Orthorhombic Fe4Ni3Mn from first principles

This crystal was built from Fe4Pt3Pd (Pmmm) by replacing Pd by Mn, then replacing Pt by Ni.

PBEsol: plane-wave DFT (our DFT code), gave the structure
HSE06: hybrid DFT (our DFT code), relaxed for itself
PET-OMat-S: machine-learned potential, relaxed for itself
r2SCAN: meta-GGA DFT (our DFT code), relaxed for itself

Computing times, on virtual CPUs of a shared AMD EPYC server
Method | k-points | One run
PBEsol (our DFT code) | 10×10×5 | 98 s on 1 CPU
r2SCAN (our DFT code) | 10×10×5 | 86 s on 1 CPU
HSE06 (our DFT code) | 8×8×4 | 96 s on 8 CPUs
HISS (our DFT code) | 8×8×4 | 2.1 min on 8 CPUs
PET-OMat-S | n/a | under 1 s on 1 CPU
PBEsol+DMFT (w2dynamics) | 10×10×6 | not given
One run is the wall time to compute the 8-atom cell from scratch, at fixed geometry with those k-points, plus any analysis of its bands, orbitals and charges, which differs between methods. DMFT's k-points and times are for primitive cells, which can have fewer atoms, and one run covers its bands and all the iterations of its loop.

The formation energy's elemental references include antiferromagnetic fcc Mn. HSE06 tends to make a metal's bands too wide and its moments too large, so a GGA is often nearer to measurement. The density of states is a broadened average over interpolated bands, and can be 20% or more from the value at the Fermi level itself. Bulk Fe4Ni3Mn was computed with parallel spins. At its relaxed geometry under PBEsol, the lower of two antiparallel starts ends about 45 meV per magnetic atom higher, and no other order was tried.

The crystal is orthorhombic, Pmmm (No. 47), with a = 3.477 Å, b = 3.557 Å, c = 6.935 Å. Its sites are Fe 1a (0, 0, 0), 1c (0, 0, 1/2), 2s (1/2, 0, 0.249); Mn 1f (1/2, 1/2, 0); Ni 1h (1/2, 1/2, 1/2), 2r (0, 1/2, 0.249).

At 0 K, PBEsol finds no imaginary vibration at the zone centre.

Property | Method and value
Formation energy (eV/atom) | PET-OMat-S gives 0.002
Spin moment per atom (μB) | HSE06 gives 2.33, r2SCAN gives 2.14
Volume per atom (Å³) | PET-OMat-S gives 11.14
Bulk modulus (GPa) | PET-OMat-S gives 111
Density of states at E_F (states/eV per atom) | HSE06 gives 0.26, r2SCAN gives 0.63

rMGGAC in the program VASP has no result, as it failed a test of convergence. Dynamical mean-field theory (PBEsol+DMFT in w2dynamics; U = 6.6 eV and J = 0.82 eV on Fe d; U = 6 eV and J = 0.76 eV on Mn d; U = 8.5 eV and J = 0.93 eV on Ni d) describes the paramagnet at 600 K. Such results depend on U and J. The paramagnet is a metal whose carriers scatter off the localised d electrons of Fe, so no mass enhancement is given. It has unscreened d moments of up to 1.9 μB.